Relaxed structures: YAuTi2O6

In YAuTi2O6, a fraction x of the Au atoms was replaced by Ag. Every composition used one cell of 20 atoms with 2 of these sites, and the atoms and the lattice relaxed.

YAuTi2O6 (Pmn21), relaxed in PBEsol (VASP):
{"group": "Pmn2_1", "cell": {"a": 7.31, "b": 5.967, "c": 5.37}, "sites": [["Au", "2a", 0, 0.1808, 0.4854], ["O", "2a", 0, 0.2546, 0.0927], ["O", "2a", 0, 0.672, 0.3661], ["O", "4b", 0.1827, 0.5946, 0.8058], ["O", "4b", 0.2205, 0.0806, 0.7588], ["Ti", "4b", 0.247, 0.3333, 0.9617], ["Y", "2a", 0, 0.8791, 0.0033]]}

YAgTi2O6 (Pmn21), relaxed in PBEsol (VASP):
{"group": "Pmn2_1", "cell": {"a": 7.589, "b": 5.531, "c": 5.273}, "sites": [["Ag", "2a", 0, 0.2622, 0.5044], ["O", "2a", 0, 0.2303, 0.0723], ["O", "2a", 0, 0.7211, 0.3986], ["O", "4b", 0.196, 0.5617, 0.8128], ["O", "4b", 0.216, 0.037, 0.723], ["Ti", "4b", 0.2481, 0.2727, 0.9844], ["Y", "2a", 0, 0.8298, 0.9843]]}
